Relaxed structures: WMoN2

In WMoN2, one N atom in 16 (site 4 of 4) was replaced by C or O. All runs used one cell of 32 atoms, in which the atoms and the lattice relaxed.

WMoN2 (P3m1), relaxed in r2SCAN (VASP):
{"group": "P3m1", "cell": {"a": 5.73, "c": 5.682}, "sites": [["Mo", "1a", 0, 0, 0.5116], ["Mo", "3d", 0.5135, 0.027, 0.0081], ["N", "1b", "1/3", "2/3", 0.7842], ["N", "1c", "2/3", "1/3", 0.2881], ["N", "3d", 0.1659, 0.3318, 0.251], ["N", "3d", 0.3344, 0.1672, 0.7493], ["W", "1a", 0, 0, 0.0112], ["W", "3d", 0.0284, 0.5142, 0.5085]]}

C substituting for N (site 4 of 4) in WMoN2 (P3m1), 1 in 16, relaxed in PBE (VASP):
{"group": "P3m1", "cell": {"a": 5.747, "c": 11.442}, "sites": [["C", "1b", "1/3", "2/3", 0.364], ["Mo", "1a", 0, 0, 0.2438], ["Mo", "1a", 0, 0, 0.7431], ["Mo", "3d", 0.0197, 0.5099, 0.4951], ["Mo", "3d", 0.0204, 0.5102, 0.996], ["N", "1b", "1/3", "2/3", 0.8588], ["N", "1c", "2/3", "1/3", 0.1096], ["N", "1c", "2/3", "1/3", 0.614], ["N", "3d", 0.1674, 0.3348, 0.6234], ["N", "3d", 0.1677, 0.3354, 0.1236], ["N", "3d", 0.3312, 0.1656, 0.8733], ["N", "3d", 0.333, 0.1665, 0.3736], ["W", "1a", 0, 0, 0.4941], ["W", "1a", 0, 0, 0.9932], ["W", "3d", 0.5047, 0.0095, 0.2471], ["W", "3d", 0.5103, 0.0206, 0.7457]]}

C substituting for N (site 4 of 4) in WMoN2 (P3m1), 1 in 16, relaxed in r2SCAN (VASP):
{"group": "P3m1", "cell": {"a": 5.737, "c": 11.358}, "sites": [["C", "1b", "1/3", "2/3", 0.3603], ["Mo", "1a", 0, 0, 0.245], ["Mo", "1a", 0, 0, 0.7442], ["Mo", "3d", 0.0267, 0.5134, 0.4949], ["Mo", "3d", 0.0274, 0.5137, 0.9959], ["N", "1b", "1/3", "2/3", 0.8553], ["N", "1c", "2/3", "1/3", 0.1059], ["N", "1c", "2/3", "1/3", 0.6108], ["N", "3d", 0.1671, 0.3342, 0.6242], ["N", "3d", 0.1676, 0.3353, 0.1247], ["N", "3d", 0.3315, 0.1657, 0.8739], ["N", "3d", 0.3329, 0.1664, 0.3747], ["W", "1a", 0, 0, 0.4955], ["W", "1a", 0, 0, 0.9945], ["W", "3d", 0.5104, 0.0208, 0.2471], ["W", "3d", 0.5147, 0.0293, 0.7455]]}

O substituting for N (site 4 of 4) in WMoN2 (P3m1), 1 in 16, relaxed in PBE (VASP):
{"group": "P3m1", "cell": {"a": 5.74, "c": 11.506}, "sites": [["Mo", "1a", 0, 0, 0.243], ["Mo", "1a", 0, 0, 0.7442], ["Mo", "3d", 0.0022, 0.5011, 0.5007], ["Mo", "3d", 0.0218, 0.5109, 0.9956], ["N", "1b", "1/3", "2/3", 0.8594], ["N", "1c", "2/3", "1/3", 0.111], ["N", "1c", "2/3", "1/3", 0.6131], ["N", "3d", 0.1675, 0.3349, 0.6255], ["N", "3d", 0.1677, 0.3355, 0.1244], ["N", "3d", 0.3311, 0.1655, 0.8745], ["N", "3d", 0.3322, 0.1661, 0.3721], ["O", "1b", "1/3", "2/3", 0.3466], ["W", "1a", 0, 0, 0.493], ["W", "1a", 0, 0, 0.9935], ["W", "3d", 0.5091, 0.0183, 0.7474], ["W", "3d", 0.5145, 0.0291, 0.2431]]}

O substituting for N (site 4 of 4) in WMoN2 (P3m1), 1 in 16, relaxed in r2SCAN (VASP):
{"group": "P3m1", "cell": {"a": 5.718, "c": 11.437}, "sites": [["Mo", "1a", 0, 0, 0.2433], ["Mo", "1a", 0, 0, 0.7449], ["Mo", "3d", 0.015, 0.5075, 0.4997], ["Mo", "3d", 0.0267, 0.5134, 0.9953], ["N", "1b", "1/3", "2/3", 0.8565], ["N", "1c", "2/3", "1/3", 0.1091], ["N", "1c", "2/3", "1/3", 0.6087], ["N", "3d", 0.1674, 0.3348, 0.6272], ["N", "3d", 0.1676, 0.3351, 0.1254], ["N", "3d", 0.3316, 0.1658, 0.8753], ["N", "3d", 0.3329, 0.1665, 0.3734], ["O", "1b", "1/3", "2/3", 0.3458], ["W", "1a", 0, 0, 0.4936], ["W", "1a", 0, 0, 0.9939], ["W", "3d", 0.5128, 0.0256, 0.7468], ["W", "3d", 0.5167, 0.0334, 0.2431]]}
